Ni2NF (R3m)

This crystal was built from Co2NF (R3m; itself made from ZnO by substitution) by replacing Co by Ni.

Method
Structure relaxed by PBEsol in the program VASP. Also run on that structure: PBE+U (GPAW; U = 3.3 eV on Co 3d, U = 6.2 eV on Ni 3d) and r2SCAN (VASP).

Computing times, on virtual CPUs of a shared server
Method | k-points | One run
PBEsol (VASP) | 14×14×14 | not given
PBE+U (GPAW) | 14×14×14 | 24 min on 6 CPUs
r2SCAN (VASP) | 14×14×14 | not given
One run is the wall time to compute the 4-atom cell from scratch, at fixed geometry with those k-points, plus any analysis of its bands, orbitals and charges, which differs between methods.

The density of states is a broadened average over interpolated bands, and can be 20% or more from the value at the Fermi level itself. The Fermi velocity is from interpolated bands, which at times puts it 10 to 20% too low. Bulk Ni2NF was computed with parallel spins. At its relaxed geometry under PBEsol, the lower of two antiparallel starts ends within 15 meV per magnetic atom, so the true order is left open.

Structure
The crystal is trigonal (R3m). Its primitive cell in extended XYZ format, in Å:
4
Lattice="-3.0446 0 0 1.5223 -2.6367 0 1.5223 0.8789 5.4817" pbc="T T T"
N 0 0 2.118
F 1.522 -0.879 4.581
Ni 0 0 0.408
Ni -1.522 -0.879 2.486

Properties
Property | PBEsol | PBE+U | r2SCAN
Formation energy (eV/atom) | −0.313 | n/a | n/a
Spin moment per atom (μB) | 0.15 | 0.76 | 0.22
Volume per atom (Å³) | 11.00 | n/a | n/a
Density of states at E_F (states/eV per atom) | 0.82 | 0.42 | 0.73
Mean Fermi velocity (10⁵ m/s) | 1.8 | 3.1 | 1.9

It has no band gap in PBEsol, and the states at the Fermi level are mainly Ni d. In GPAW, PBEsol gives a formation energy of −0.267 eV/atom. The machine-learned potential SevenNet-l3i5 has no result, as it relaxes the parent to another structure.